Relaxed structures: NbSiC2

In NbSiC2, one Nb atom in 9 (site 3 of 3) was replaced by Y or Zr. All runs used one cell of 36 atoms, in which the atoms and the lattice relaxed.

Y substituting for Nb (site 3 of 3) in NbSiC2 (P3m1), 1 in 9, relaxed in PBEsol (VASP):
{"group": "P31m", "cell": {"a": 5.585, "c": 16.481}, "sites": [["C", "1a", 0, 0, 0.3591], ["C", "1a", 0, 0, 0.8893], ["C", "2b", "1/3", "2/3", 0.3728], ["C", "2b", "1/3", "2/3", 0.8898], ["C", "3c", 0, 0.3296, 0.7084], ["C", "3c", 0, 0.3329, 0.0381], ["C", "3c", 0, 0.6271, 0.5596], ["C", "3c", 0, 0.6657, 0.1875], ["Nb", "2b", "1/3", "2/3", 0.5008], ["Nb", "3c", 0, 0.3337, 0.8382], ["Nb", "3c", 0, 0.6623, 0.3198], ["Si", "1a", 0, 0, 0.0042], ["Si", "2b", "1/3", "2/3", 0.0045], ["Si", "3c", 0, 0.333, 0.1569], ["Si", "3c", 0, 0.6626, 0.6748], ["Y", "1a", 0, 0, 0.5004]]}

Zr substituting for Nb (site 3 of 3) in NbSiC2 (P3m1), 1 in 9, relaxed in PBEsol (VASP):
{"group": "P31m", "cell": {"a": 5.568, "c": 16.417}, "sites": [["C", "1a", 0, 0, 0.1108], ["C", "1a", 0, 0, 0.6342], ["C", "2b", "1/3", "2/3", 0.11], ["C", "2b", "1/3", "2/3", 0.6273], ["C", "3c", 0, 0.3337, 0.811], ["C", "3c", 0, 0.3486, 0.4438], ["C", "3c", 0, 0.6669, 0.9611], ["C", "3c", 0, 0.6684, 0.2931], ["Nb", "2b", "1/3", "2/3", 0.5001], ["Nb", "3c", 0, 0.336, 0.678], ["Nb", "3c", 0, 0.6659, 0.1627], ["Si", "1a", 0, 0, 0.9952], ["Si", "2b", "1/3", "2/3", 0.9949], ["Si", "3c", 0, 0.3353, 0.3269], ["Si", "3c", 0, 0.6669, 0.8419], ["Zr", "1a", 0, 0, 0.5011]]}
